Monoclinic Pb4Te2SeS from first principles

Pb4Te2SeS was built from In4Te2SeS (Cm; itself made from InTe by substitution) by replacing In by Pb.

The geometry is from PBEsol (VASP, 450 eV cutoff) under symmetry constraints. Values from the machine-learned potential PET-OMAD-S follow a separate relaxation.

Computing times, on virtual CPUs of a shared server
Method | k-points | One run
PBEsol (VASP) | 8×8×7 | 4.7 min on 4 CPUs
PET-OMAD-S | n/a | under 1 s on 1 CPU
One run is the wall time to compute the 8-atom cell from scratch, at fixed geometry with those k-points, plus any analysis of its bands, orbitals and charges, which differs between methods.

A machine-learned potential finds that this structure, once disturbed, distorts and gains at least 137 meV per atom. The density of states is a broadened average over interpolated bands, and can be 20% or more from the value at the Fermi level itself. The orbitals' densities at the program's own Fermi level add up to more than the PBEsol density of states. Two such values in three are over 10% too low, and some by half. The formation energy's elemental references include the S8 molecule.

The crystal is monoclinic (Cm). Its primitive cell in POSCAR format:
Pb4Te2SeS
1.0
5.641 -3.803 0.0444
5.641 3.803 0.0444
-5.5935 0 5.4347
S Se Pb Te
1 1 4 2
Direct
0.3172 0.3172 0.5497
0.2414 0.2414 0.9276
0.6995 0.2347 0.9633
0.2347 0.6995 0.9633
0.2515 0.7345 0.5172
0.7345 0.2515 0.5172
0.7152 0.7152 0.4874
0.806 0.806 0.0743

Method | Formation energy (eV/atom) | Volume per atom (Å³) | Density of states at E_F (states/eV per atom)
PBEsol | −0.272 | 29.38 | 0.12
PET-OMAD-S | −0.267 | 29.63 | n/a

It has no band gap in PBEsol.

At 0 K, PET-OMAD-S finds it unstable against strain.